Rb2Sb2STe3 (P1)

The starting structure is a calculated one from the Open Quantum Materials Database.

Method
Our DFT code relaxed the cell in r2SCAN, with our DFT code's soft PAW datasets, plane waves to 500 eV, Gaussian smearing of 0.02 eV. That geometry also served for the hybrid HSE06 (VASP). A copy was also relaxed with PBEsol (our DFT code).

Computing times, on virtual CPUs of a shared AMD EPYC server
Method | k-points | One run
r2SCAN (our DFT code) | 4×4×3 | 2.3 min on 1 CPU
PBEsol (our DFT code) | 4×4×3 | 94 s on 1 CPU
r2SCAN+D3(BJ)-ATM (our DFT code) | 4×4×3 | 66 s on 1 CPU
PBE0-1/3 (VASP) | 2×2×2 | not given
HSE06 (VASP) | 2×2×2 | not given
One run is the wall time to compute the 8-atom cell from scratch, at fixed geometry with those k-points, plus any analysis of its bands, orbitals and charges, which differs between methods.

Spin-orbit coupling is left out of the properties listed below, though the crystal holds Sb and Te. The formation energy's elemental references include the S8 molecule.

Structure
The crystal is triclinic (P1). Its primitive cell in extended XYZ format, in Å:
8
Lattice="6.6349 -0.1633 0.3247 -0.9359 7.0053 0.2559 -1.7312 -2.6259 6.9396" pbc="T T T"
S 3.262 0.399 0.476
Rb -0.08 -0.059 0.415
Rb 0.596 3.416 4.613
Sb 1.592 0.141 7.107
Sb 3.744 0.448 3.498
Te 1.039 -0.058 3.917
Te 3.977 3.22 3.118
Te 4.295 0.671 6.399

Properties
Band gap (eV): r2SCAN gives 1.45, HSE06 gives 1.81, PBEsol gives 1.02
Formation energy (eV/atom): r2SCAN gives −0.669, PBEsol gives −0.523
Volume per atom (Å³): r2SCAN gives 41.34, PBEsol gives 38.58
Bulk modulus (GPa): PBEsol gives 12
Harmonic-mean electron mass (m_e): r2SCAN gives 0.710, PBEsol gives 0.516

In r2SCAN the gap is indirect; the valence edge is mainly Te p; the conduction edge is mainly Sb p and Te p. PBE0-1/3 typically makes a semiconductor's gap 1.1 eV too wide. The hybrid PBE0-1/3 in the program VASP disagrees on the band gap, giving 2.93 eV.

Stability
At 0 K, r2SCAN finds a vibration that is very soft or unstable.